Relaxed structures: BPO4

Hydrostatic pressure was applied to BPO4. The atoms and the lattice relaxed at each pressure.

BPO4 (I-4), relaxed in r2SCAN (VASP):
{"group": "I-4", "cell": {"a": 4.355, "c": 6.662}, "sites": [["B", "2a", 0, 0, 0], ["O", "8g", 0.1373, 0.242, 0.8768], ["P", "2d", 0, 0.5, 0.75]]}

BPO4 (I-4), relaxed in vdW-DF3-opt1 (Quantum ESPRESSO):
{"group": "I-4", "cell": {"a": 4.32, "c": 6.682}, "sites": [["B", "2a", 0, 0, 0], ["O", "8g", 0.1478, 0.2402, 0.8771], ["P", "2d", 0, 0.5, 0.75]]}

BPO4 (I-4), relaxed in MS2 (VASP):
{"group": "I-4", "cell": {"a": 4.369, "c": 6.645}, "sites": [["B", "2a", 0, 0, 0], ["O", "8g", 0.1362, 0.2414, 0.8768], ["P", "2d", 0, 0.5, 0.75]]}

BPO4 (I-4), at 4 GPa, relaxed in r2SCAN (VASP):
{"group": "I-4", "cell": {"a": 4.228, "c": 6.644}, "sites": [["B", "2a", 0, 0, 0], ["O", "8g", 0.1527, 0.2412, 0.8768], ["P", "2d", 0, 0.5, 0.75]]}

BPO4 (I-4), at 4 GPa, relaxed in vdW-DF3-opt1 (Quantum ESPRESSO):
{"group": "I-4", "cell": {"a": 4.191, "c": 6.674}, "sites": [["B", "2a", 0, 0, 0], ["O", "8g", 0.1628, 0.2393, 0.8772], ["P", "2d", 0, 0.5, 0.75]]}

BPO4 (I-4), at 4 GPa, relaxed in LDA (ABINIT):
{"group": "I-4", "cell": {"a": 4.171, "c": 6.604}, "sites": [["B", "2a", 0, 0, 0], ["O", "8g", 0.1575, 0.2399, 0.877], ["P", "2d", 0, 0.5, 0.75]]}

BPO4 (I-4), at 4 GPa, relaxed in MS2 (VASP):
{"group": "I-4", "cell": {"a": 4.242, "c": 6.622}, "sites": [["B", "2a", 0, 0, 0], ["O", "8g", 0.152, 0.2405, 0.8768], ["P", "2d", 0, 0.5, 0.75]]}

BPO4 (I-4), at 8 GPa, relaxed in r2SCAN (VASP):
{"group": "I-4", "cell": {"a": 4.121, "c": 6.647}, "sites": [["B", "2a", 0, 0, 0], ["O", "8g", 0.1648, 0.2406, 0.8769], ["P", "2d", 0, 0.5, 0.75]]}

BPO4 (I-4), at 8 GPa, relaxed in vdW-DF3-opt1 (Quantum ESPRESSO):
{"group": "I-4", "cell": {"a": 4.081, "c": 6.687}, "sites": [["B", "2a", 0, 0, 0], ["O", "8g", 0.1747, 0.2387, 0.8773], ["P", "2d", 0, 0.5, 0.75]]}

BPO4 (I-4), at 8 GPa, relaxed in LDA (ABINIT):
{"group": "I-4", "cell": {"a": 4.057, "c": 6.615}, "sites": [["B", "2a", 0, 0, 0], ["O", "8g", 0.1706, 0.2393, 0.8771], ["P", "2d", 0, 0.5, 0.75]]}

BPO4 (I-4), at 8 GPa, relaxed in MS2 (VASP):
{"group": "I-4", "cell": {"a": 4.132, "c": 6.622}, "sites": [["B", "2a", 0, 0, 0], ["O", "8g", 0.1646, 0.2399, 0.877], ["P", "2d", 0, 0.5, 0.75]]}

BPO4 (I-4), at 12 GPa, relaxed in r2SCAN (VASP):
{"group": "I-4", "cell": {"a": 4.027, "c": 6.666}, "sites": [["B", "2a", 0, 0, 0], ["O", "8g", 0.1749, 0.2401, 0.8771], ["P", "2d", 0, 0.5, 0.75]]}

BPO4 (I-4), at 12 GPa, relaxed in PBEsol (VASP):
{"group": "I-4", "cell": {"a": 4.024, "c": 6.672}, "sites": [["B", "2a", 0, 0, 0], ["O", "8g", 0.1786, 0.2388, 0.8773], ["P", "2d", 0, 0.5, 0.75]]}

BPO4 (I-4), at 12 GPa, relaxed in vdW-DF3-opt1 (Quantum ESPRESSO):
{"group": "I-4", "cell": {"a": 3.986, "c": 6.713}, "sites": [["B", "2a", 0, 0, 0], ["O", "8g", 0.1847, 0.2383, 0.8775], ["P", "2d", 0, 0.5, 0.75]]}

BPO4 (I-4), at 12 GPa, relaxed in LDA (ABINIT):
{"group": "I-4", "cell": {"a": 3.958, "c": 6.642}, "sites": [["B", "2a", 0, 0, 0], ["O", "8g", 0.1812, 0.2388, 0.8773], ["P", "2d", 0, 0.5, 0.75]]}

BPO4 (I-4), at 12 GPa, relaxed in MS2 (VASP):
{"group": "I-4", "cell": {"a": 4.037, "c": 6.637}, "sites": [["B", "2a", 0, 0, 0], ["O", "8g", 0.175, 0.2394, 0.8771], ["P", "2d", 0, 0.5, 0.75]]}
